Hexagonal Ti4GaB2S from first principles

This crystal was modelled from Ti4GaC2S (P-6m2) by replacing C by B.

Method
Structure relaxed by r2SCAN in our DFT code. Relaxed separately: the hybrid HSE06 (our DFT code) and PBEsol (our DFT code).

Computing times, on virtual CPUs of a shared AMD EPYC server
Method | k-points | One run
r2SCAN (our DFT code) | 13×13×3 | 45 s on 1 CPU
PBEsol (our DFT code) | 13×13×3 | 20 s on 1 CPU
r2SCAN+rVV10 (our DFT code) | 13×13×3 | 30 s on 1 CPU
TM (VASP) | 13×13×3 | not given
HSE06 (our DFT code) | 11×11×3 | 53 s on 4 CPUs
One run is the wall time to compute the 8-atom cell from scratch, at fixed geometry with those k-points, plus any analysis of its bands, orbitals and charges, which differs between methods.

The formation energy's elemental references include the S8 molecule. The resistivity is only the part that phonons cause in a perfect, ordered crystal, by the Boltzmann equation with harmonic phonons and no thermal expansion. In tests, half of 74 compounds measured 1.1 to 2 times r2SCAN's value, or 1.2 to 2.1 times PBEsol's, in part from their defects. A quarter measured more, carbides often several times as much, and a few about a third less than was computed. The mean over directions is the inverse of the mean conductivity, and is near a polycrystal's value. HSE06 tends to make a metal's bands too wide and its moments too large, so a GGA is often nearer to measurement.

Structure
data_Ti4GaB2S
_symmetry_space_group_name_H-M 'P-6m2'
_symmetry_Int_Tables_number 187
_cell_length_a 3.23
_cell_length_b 3.23
_cell_length_c 12.41
_cell_angle_alpha 90
_cell_angle_beta 90
_cell_angle_gamma 120
loop_
_atom_site_label
_atom_site_fract_x
_atom_site_fract_y
_atom_site_fract_z
B1 0.3333 0.6667 0.2679
S1 0 0 0.5
Ti1 0.6667 0.3333 0.3658
Ti2 0 0 0.1714
Ga1 0.6667 0.3333 0

Properties
Property | r2SCAN | HSE06 | PBEsol
Formation energy (eV/atom) | −0.856 | −0.865 | −0.810
Volume per atom (Å³) | 14.02 | 13.86 | 13.63
Resistivity from phonons at 300 K (mean over directions), in μΩ cm | n/a | n/a | 50.2
Bulk modulus (GPa) | n/a | n/a | 138

It has no band gap in r2SCAN, and the states at the Fermi level are mainly Ti d. It has none in HSE06 either.

Stability
At 0 K, r2SCAN finds an imaginary vibration in a supercell of 400 atoms, which may only come from too few k-points, though PBEsol finds no imaginary vibration in a supercell of 400 atoms.